Relaxed structures: Zr2CN

In Zr2CN, every Zr atom was replaced by Nb or Hf. Each began in the structure of Zr2CN, and the atoms and the lattice relaxed within its symmetry.

Zr2CN (P-6m2), relaxed in PBEsol (our DFT code):
{"group": "P-6m2", "cell": {"a": 3.214, "c": 10.981}, "sites": [["C", "2g", 0, 0, 0.3726], ["N", "2g", 0, 0, 0.121], ["Zr", "1e", "2/3", "1/3", 0], ["Zr", "1f", "2/3", "1/3", 0.5], ["Zr", "2h", "1/3", "2/3", 0.2531]]}

Zr2CN (P-6m2), relaxed in r2SCAN (our DFT code):
{"group": "P-6m2", "cell": {"a": 3.237, "c": 11.098}, "sites": [["C", "2g", 0, 0, 0.3721], ["N", "2g", 0, 0, 0.1205], ["Zr", "1e", "2/3", "1/3", 0], ["Zr", "1f", "2/3", "1/3", 0.5], ["Zr", "2h", "1/3", "2/3", 0.2538]]}

Zr2CN (P-6m2), relaxed in LDA (SIESTA):
{"group": "P-6m2", "cell": {"a": 3.2, "c": 10.948}, "sites": [["C", "2g", 0, 0, 0.3728], ["N", "2g", 0, 0, 0.1212], ["Zr", "1e", "2/3", "1/3", 0], ["Zr", "1f", "2/3", "1/3", 0.5], ["Zr", "2h", "1/3", "2/3", 0.2531]]}

Nb2CN (P-6m2), relaxed in PBEsol (our DFT code):
{"group": "P-6m2", "cell": {"a": 3.019, "c": 10.851}, "sites": [["C", "2g", 0, 0, 0.3729], ["N", "2g", 0, 0, 0.1222], ["Nb", "1e", "2/3", "1/3", 0], ["Nb", "1f", "2/3", "1/3", 0.5], ["Nb", "2h", "1/3", "2/3", 0.2541]]}

Hf2CN (P-6m2), relaxed in PBEsol (our DFT code):
{"group": "P-6m2", "cell": {"a": 3.175, "c": 10.873}, "sites": [["C", "2g", 0, 0, 0.373], ["Hf", "1e", "2/3", "1/3", 0], ["Hf", "1f", "2/3", "1/3", 0.5], ["Hf", "2h", "1/3", "2/3", 0.2546], ["N", "2g", 0, 0, 0.1212]]}

Hf2CN (P-6m2), relaxed in r2SCAN (our DFT code):
{"group": "P-6m2", "cell": {"a": 3.191, "c": 10.967}, "sites": [["C", "2g", 0, 0, 0.3725], ["Hf", "1e", "2/3", "1/3", 0], ["Hf", "1f", "2/3", "1/3", 0.5], ["Hf", "2h", "1/3", "2/3", 0.2552], ["N", "2g", 0, 0, 0.1207]]}

Hf2CN (P-6m2), relaxed in LDA (SIESTA):
{"group": "P-6m2", "cell": {"a": 3.15, "c": 10.799}, "sites": [["C", "2g", 0, 0, 0.373], ["Hf", "1e", "2/3", "1/3", 0], ["Hf", "1f", "2/3", "1/3", 0.5], ["Hf", "2h", "1/3", "2/3", 0.2542], ["N", "2g", 0, 0, 0.1214]]}

Nb2CN (P-6m2), held on the lattice of Zr2CN, relaxed in PBEsol (our DFT code):
{"group": "P-6m2", "cell": {"a": 3.214, "c": 10.981}, "sites": [["C", "2g", 0, 0, 0.3726], ["N", "2g", 0, 0, 0.1211], ["Nb", "1e", "2/3", "1/3", 0], ["Nb", "1f", "2/3", "1/3", 0.5], ["Nb", "2h", "1/3", "2/3", 0.2571]]}

Nb2CN (P-6m2), held on the lattice of Zr2CN, relaxed in r2SCAN (our DFT code):
{"group": "P-6m2", "cell": {"a": 3.237, "c": 11.098}, "sites": [["C", "2g", 0, 0, 0.3725], ["N", "2g", 0, 0, 0.1212], ["Nb", "1e", "2/3", "1/3", 0], ["Nb", "1f", "2/3", "1/3", 0.5], ["Nb", "2h", "1/3", "2/3", 0.258]]}
